Crystal record: HfNbCN (P-6m2)

This crystal was built from TaNbCN (P3m1; itself made from NbN by substitution) by replacing Ta by Hf.

We optimised the atoms and lattice with plane-wave PBEsol in VASP, keeping the symmetry. For comparison we relaxed it with the machine-learned potential PET-MAD-S 1.6 and r2SCAN (VASP).

Computing times, on virtual CPUs of a shared server
Method | k-points | One run
PBEsol (VASP) | 13×13×7 | 75 s on 1 CPU
r2SCAN (VASP) | 13×13×7 | 2.8 min on 1 CPU
PET-MAD-S 1.6 | n/a | under 1 s on 1 CPU
One run is the wall time to compute the 4-atom cell from scratch, at fixed geometry with those k-points, plus any analysis of its bands, orbitals and charges, which differs between methods.

The cell's proportions changed by 52% as it relaxed. The density of states is a broadened average over interpolated bands, and can be 20% or more from the value at the Fermi level itself. PBEsol: This metal's shear constants change too much with the k-mesh or smearing to give. The formation energy's elemental references include diamond-cubic C. The Fermi velocity is from interpolated bands, which at times puts it 10 to 20% too low.

The crystal is hexagonal, P-6m2 (No. 187), with a = 3.720 Å, c = 4.412 Å. Its sites are C 1f (2/3, 1/3, 1/2); N 1c (1/3, 2/3, 0); Nb 1e (2/3, 1/3, 0); Hf 1d (1/3, 2/3, 1/2).

At 0 K, PET-MAD-S 1.6 finds no imaginary vibration in a supercell of 32 atoms.

Formation energy (eV/atom): PBEsol gives −1.005, PET-MAD-S 1.6 gives −1.082, r2SCAN gives −1.102
Volume per atom (Å³): PBEsol gives 13.22, PET-MAD-S 1.6 gives 13.48, r2SCAN gives 13.45
Bulk modulus (GPa): PBEsol gives 235, PET-MAD-S 1.6 gives 189
Density of states at E_F (states/eV per atom): PBEsol gives 0.39, r2SCAN gives 0.40
Highest phonon at Γ (cm⁻¹): PBEsol gives 655, PET-MAD-S 1.6 gives 637
Mean Fermi velocity (10⁵ m/s): PBEsol gives 6.0, r2SCAN gives 6.0

It has no band gap in PBEsol, and the states at the Fermi level are mainly Nb d and Hf d.